Relaxed structures: SrCaNH

In SrCaNH, every Ca atom was replaced by Mg or Ba. Each began in the structure of SrCaNH, and the atoms and the lattice relaxed within its symmetry.

SrCaNH (R3m), relaxed in PBEsol (Quantum ESPRESSO):
{"group": "R3m", "cell": {"a": 3.643, "c": 18.077}, "sites": [["Ca", "3a", 0, 0, 0.4769], ["H", "3a", 0, 0, 0.2346], ["N", "3a", 0, 0, 0.7438], ["Sr", "3a", 0, 0, 0.9999]]}

SrCaNH (R3m), relaxed in r2SCAN (VASP):
{"group": "R3m", "cell": {"a": 3.686, "c": 18.262}, "sites": [["Ca", "3a", 0, 0, 0.4764], ["H", "3a", 0, 0, 0.235], ["N", "3a", 0, 0, 0.7437], ["Sr", "3a", 0, 0, 0.0001]]}

SrCaNH (R3m), relaxed in PBEsol+D3(BJ) (GPAW):
{"group": "R3m", "cell": {"a": 3.612, "c": 17.657}, "sites": [["Ca", "3a", 0, 0, 0.4786], ["H", "3a", 0, 0, 0.2341], ["N", "3a", 0, 0, 0.7441], ["Sr", "3a", 0, 0, 0.9984]]}

SrCaNH (R3m), relaxed in r2SCAN-L (VASP):
{"group": "R3m", "cell": {"a": 3.673, "c": 18.149}, "sites": [["Ca", "3a", 0, 0, 0.5234], ["H", "3a", 0, 0, 0.765], ["N", "3a", 0, 0, 0.256], ["Sr", "3a", 0, 0, 0.0004]]}

SrCaNH (R3m), relaxed in TPSS (VASP):
{"group": "R3m", "cell": {"a": 3.691, "c": 18.225}, "sites": [["Ca", "3a", 0, 0, 0.4769], ["H", "3a", 0, 0, 0.2349], ["N", "3a", 0, 0, 0.7438], ["Sr", "3a", 0, 0, 0.9996]]}

SrMgNH (R3m), unstable to distortion according to a learned potential, relaxed in PBEsol (Quantum ESPRESSO):
{"group": "R3m", "cell": {"a": 3.477, "c": 17.077}, "sites": [["H", "3a", 0, 0, 0.7658], ["Mg", "3a", 0, 0, 0.5295], ["N", "3a", 0, 0, 0.248], ["Sr", "3a", 0, 0, 0.0015]]}

SrMgNH (R3m), unstable to distortion according to a learned potential, relaxed in r2SCAN (VASP):
{"group": "R3m", "cell": {"a": 3.498, "c": 17.308}, "sites": [["H", "3a", 0, 0, 0.7633], ["Mg", "3a", 0, 0, 0.5319], ["N", "3a", 0, 0, 0.2472], ["Sr", "3a", 0, 0, 0.0023]]}

SrMgNH (R3m), unstable to distortion according to a learned potential, relaxed in PBEsol+D3(BJ) (GPAW):
{"group": "R3m", "cell": {"a": 3.444, "c": 16.682}, "sites": [["H", "3a", 0, 0, 0.2323], ["Mg", "3a", 0, 0, 0.4724], ["N", "3a", 0, 0, 0.7531], ["Sr", "3a", 0, 0, 0.9973]]}

SrMgNH (R3m), unstable to distortion according to a learned potential, relaxed in r2SCAN-L (VASP):
{"group": "R3m", "cell": {"a": 3.491, "c": 17.175}, "sites": [["H", "3a", 0, 0, 0.2366], ["Mg", "3a", 0, 0, 0.4685], ["N", "3a", 0, 0, 0.7531], ["Sr", "3a", 0, 0, 0.9971]]}

SrMgNH (R3m), unstable to distortion according to a learned potential, relaxed in TPSS (VASP):
{"group": "R3m", "cell": {"a": 3.513, "c": 17.181}, "sites": [["H", "3a", 0, 0, 0.7642], ["Mg", "3a", 0, 0, 0.5306], ["N", "3a", 0, 0, 0.2473], ["Sr", "3a", 0, 0, 0.0028]]}

SrBaNH (R3m), relaxed in HSE06 (VASP):
{"group": "R3m", "cell": {"a": 3.882, "c": 20.01}, "sites": [["Ba", "3a", 0, 0, 0.474], ["H", "3a", 0, 0, 0.2487], ["N", "3a", 0, 0, 0.7346], ["Sr", "3a", 0, 0, 0.9979]]}

SrBaNH (R3m), relaxed in PBEsol (Quantum ESPRESSO):
{"group": "R3m", "cell": {"a": 3.845, "c": 19.745}, "sites": [["Ba", "3a", 0, 0, 0.4754], ["H", "3a", 0, 0, 0.2491], ["N", "3a", 0, 0, 0.7339], ["Sr", "3a", 0, 0, 0.9968]]}

SrBaNH (R3m), relaxed in r2SCAN (VASP):
{"group": "R3m", "cell": {"a": 3.885, "c": 19.993}, "sites": [["Ba", "3a", 0, 0, 0.5254], ["H", "3a", 0, 0, 0.7509], ["N", "3a", 0, 0, 0.2658], ["Sr", "3a", 0, 0, 0.0027]]}

SrBaNH (R3m), relaxed in PBEsol+D3(BJ) (GPAW):
{"group": "R3m", "cell": {"a": 3.809, "c": 19.33}, "sites": [["Ba", "3a", 0, 0, 0.477], ["H", "3a", 0, 0, 0.2489], ["N", "3a", 0, 0, 0.7338], ["Sr", "3a", 0, 0, 0.9954]]}

SrBaNH (R3m), relaxed in r2SCAN-L (VASP):
{"group": "R3m", "cell": {"a": 3.879, "c": 19.865}, "sites": [["Ba", "3a", 0, 0, 0.5249], ["H", "3a", 0, 0, 0.7513], ["N", "3a", 0, 0, 0.2658], ["Sr", "3a", 0, 0, 0.0029]]}

SrBaNH (R3m), relaxed in TPSS (VASP):
{"group": "R3m", "cell": {"a": 3.891, "c": 19.917}, "sites": [["Ba", "3a", 0, 0, 0.4753], ["H", "3a", 0, 0, 0.2486], ["N", "3a", 0, 0, 0.7344], ["Sr", "3a", 0, 0, 0.9969]]}
